Relaxed structures: WTiMo2Te8

A uniaxial stress strained WTiMo2Te8 along [100]. Positive strain is tensile. Indices refer to the conventional cell of the ordered crystal (Pmm2). The atoms and the rest of the lattice relaxed, so that the only stress is the imposed one.

WTiMo2Te8 (Pmm2), -1.5% uniaxial strain along [100], relaxed in rev-vdW-DF2 (VASP):
{"group": "Pmm2", "cell": {"a": 3.515, "b": 13.923, "c": 6.235}, "sites": [["Mo", "1a", 0, 0, 0.8326], ["Mo", "1d", 0.5, 0.5, 0.661], ["Te", "2g", 0, 0.1297, 0.1646], ["Te", "2g", 0, 0.3717, 0.8327], ["Te", "2h", 0.5, 0.1302, 0.6657], ["Te", "2h", 0.5, 0.3659, 0.3341], ["Ti", "1b", 0, 0.5, 0.1774], ["W", "1c", 0.5, 0, 0.3349]]}

WTiMo2Te8 (Pmm2), -0.75% uniaxial strain along [100], relaxed in rev-vdW-DF2 (VASP):
{"group": "Pmm2", "cell": {"a": 3.542, "b": 13.864, "c": 6.224}, "sites": [["Mo", "1a", 0, 0, 0.8327], ["Mo", "1d", 0.5, 0.5, 0.6612], ["Te", "2g", 0, 0.13, 0.1654], ["Te", "2g", 0, 0.3715, 0.8315], ["Te", "2h", 0.5, 0.1304, 0.6665], ["Te", "2h", 0.5, 0.366, 0.3335], ["Ti", "1b", 0, 0.5, 0.1773], ["W", "1c", 0.5, 0, 0.3349]]}

WTiMo2Te8 (Pmm2), +0.75% uniaxial strain along [100], relaxed in rev-vdW-DF2 (VASP):
{"group": "Pmm2", "cell": {"a": 3.596, "b": 13.772, "c": 6.207}, "sites": [["Mo", "1a", 0, 0, 0.8328], ["Mo", "1d", 0.5, 0.5, 0.6611], ["Te", "2g", 0, 0.1302, 0.1669], ["Te", "2g", 0, 0.3714, 0.8297], ["Te", "2h", 0.5, 0.1307, 0.6679], ["Te", "2h", 0.5, 0.366, 0.3321], ["Ti", "1b", 0, 0.5, 0.1777], ["W", "1c", 0.5, 0, 0.335]]}

WTiMo2Te8 (Pmm2), +1.5% uniaxial strain along [100], relaxed in rev-vdW-DF2 (VASP):
{"group": "Pmm2", "cell": {"a": 3.622, "b": 13.735, "c": 6.198}, "sites": [["Mo", "1a", 0, 0, 0.8332], ["Mo", "1d", 0.5, 0.5, 0.6608], ["Te", "2g", 0, 0.1303, 0.168], ["Te", "2g", 0, 0.3713, 0.8286], ["Te", "2h", 0.5, 0.1307, 0.669], ["Te", "2h", 0.5, 0.3661, 0.3311], ["Ti", "1b", 0, 0.5, 0.1774], ["W", "1c", 0.5, 0, 0.3352]]}

WTiMo2Te8 (Pmm2), +1.5% uniaxial strain along [100], other dimensions held, relaxed in rev-vdW-DF2 (VASP):
{"group": "Pmm2", "cell": {"a": 3.622, "b": 13.816, "c": 6.215}, "sites": [["Mo", "1a", 0, 0, 0.8331], ["Mo", "1d", 0.5, 0.5, 0.6599], ["Te", "2g", 0, 0.1294, 0.1678], ["Te", "2g", 0, 0.3722, 0.8288], ["Te", "2h", 0.5, 0.1299, 0.6687], ["Te", "2h", 0.5, 0.3666, 0.3314], ["Ti", "1b", 0, 0.5, 0.1783], ["W", "1c", 0.5, 0, 0.3353]]}
